Relaxed structures: Ti2Al5

Films of Ti2Al5 with (100) faces were cut to different thicknesses. Each has the bulk's composition, and bare surfaces. Indices refer to the conventional cell of the ordered crystal (C2/m). On the cubic axes of the simpler crystal in which Al and Ti aren't told apart, (100) is of the type {211}. The in-plane lattice was held at the bulk's, and all atoms relaxed.

Ti2Al5 (C2/m), relaxed in r2SCAN:
{"group": "C2/m", "cell": {"a": 12.177, "b": 2.89, "c": 6.995, "beta": 112.03}, "sites": [["Al", "2a", 0, 0, 0], ["Al", "4i", 0.0762, 0.5, 0.708], ["Al", "4i", 0.1446, 0, 0.4268], ["Ti", "4i", 0.2141, 0.5, 0.1371]]}

Ti2Al5 (C2/m), relaxed in PBEsol:
{"group": "C2/m", "cell": {"a": 12.224, "b": 2.874, "c": 6.983, "beta": 112.24}, "sites": [["Al", "2a", 0, 0, 0], ["Al", "4i", 0.0775, 0.5, 0.708], ["Al", "4i", 0.1447, 0, 0.4247], ["Ti", "4i", 0.2141, 0.5, 0.1352]]}

The (100) surface of Ti2Al5 (C2/m), 5.7 Å film, relaxed in r2SCAN:
7
Lattice="2.89 0 0 0 6.9953 0 0 0 17.8409" pbc="T T F"
Ti 0 4.071 6.722
Al 0 6.658 7.571
Al 1.445 2.014 7.772
Al 1.445 4.678 8.92
Al 1.445 0.346 10.069
Al 0 2.697 10.269
Ti 0 5.285 11.119

The (100) surface of Ti2Al5 (C2/m), 5.7 Å film, relaxed in PBEsol:
7
Lattice="2.8742 -0.0001 0 -0.0003 6.983 0 0 0 17.8409" pbc="T T F"
Ti 0 4.073 6.718
Al 0 6.654 7.507
Al 1.437 2.027 7.775
Al 1.437 4.669 8.92
Al 1.437 0.329 10.066
Al 0 2.685 10.334
Ti 0 5.266 11.123

The (100) surface of Ti2Al5 (C2/m), 11.3 Å film, relaxed in r2SCAN:
14
Lattice="2.89 0 0 0 6.9953 0 0 0 23.4982" pbc="T T F"
Ti 0 3.946 7.085
Al 1.445 1.692 7.151
Al 0 6.546 7.93
Al 1.445 4.546 9.227
Al 0 2.26 9.58
Al 1.445 6.961 10.486
Ti 0 4.65 11.543
Ti 1.445 2.388 11.955
Al 0 0.077 13.012
Al 1.445 4.778 13.918
Al 0 2.492 14.271
Al 1.445 0.492 15.568
Al 0 5.346 16.347
Ti 1.445 3.092 16.413

The (100) surface of Ti2Al5 (C2/m), 11.3 Å film, relaxed in PBEsol:
14
Lattice="2.8742 -0.0001 0 -0.0003 6.983 0 0 0 23.4982" pbc="T T F"
Al 1.437 1.712 7.149
Ti 0 3.955 7.087
Al -0.001 6.543 7.899
Al 1.437 4.555 9.225
Al 0 2.267 9.589
Al 1.437 6.946 10.497
Ti 0 4.636 11.541
Ti 1.437 2.389 11.957
Al 0 0.08 13.001
Al 1.437 4.759 13.909
Al 0 2.47 14.273
Al 1.437 0.482 15.6
Al 0 5.314 16.349
Ti 1.437 3.071 16.412

The (100) surface of Ti2Al5 (C2/m), 17.0 Å film, relaxed in r2SCAN:
21
Lattice="2.89 0 0 0 6.9953 0 0 0 29.1555" pbc="T T F"
Ti 0 3.881 7.096
Al 1.445 1.658 7.311
Al 0 6.477 7.881
Al 1.445 4.519 9.197
Al 0 2.248 9.727
Al 1.445 6.91 10.492
Ti 0 4.559 11.482
Ti 1.445 2.314 12.128
Al 0 6.991 12.932
Al 1.445 4.712 13.793
Al 0 2.36 14.578
Al 1.445 0.009 15.363
Al 0 4.724 16.223
Ti 1.445 2.407 17.027
Ti 0 0.161 17.673
Al 1.445 4.806 18.663
Al 0 2.472 19.428
Al 1.445 0.202 19.959
Al 0 5.239 21.275
Al 1.445 3.063 21.845
Ti 0 0.84 22.06

The (100) surface of Ti2Al5 (C2/m), 17.0 Å film, relaxed in PBEsol:
21
Lattice="2.8742 -0.0001 0 -0.0003 6.983 0 0 0 29.1555" pbc="T T F"
Ti 0 3.898 7.077
Al 1.437 1.693 7.334
Al -0.001 6.478 7.786
Al 1.437 4.561 9.173
Al 0 2.29 9.736
Al 1.437 6.926 10.489
Ti 0 4.582 11.462
Ti 1.437 2.352 12.124
Al 0 0.031 12.927
Al 1.437 4.717 13.771
Al 0 2.356 14.578
Al 1.437 6.978 15.385
Al 0 4.681 16.229
Ti 1.437 2.36 17.032
Ti 0 0.131 17.693
Al 1.437 4.769 18.667
Al 0 2.422 19.419
Al 1.437 0.151 19.982
Al 0 5.218 21.369
Al 1.437 3.019 21.821
Ti 0 0.814 22.079
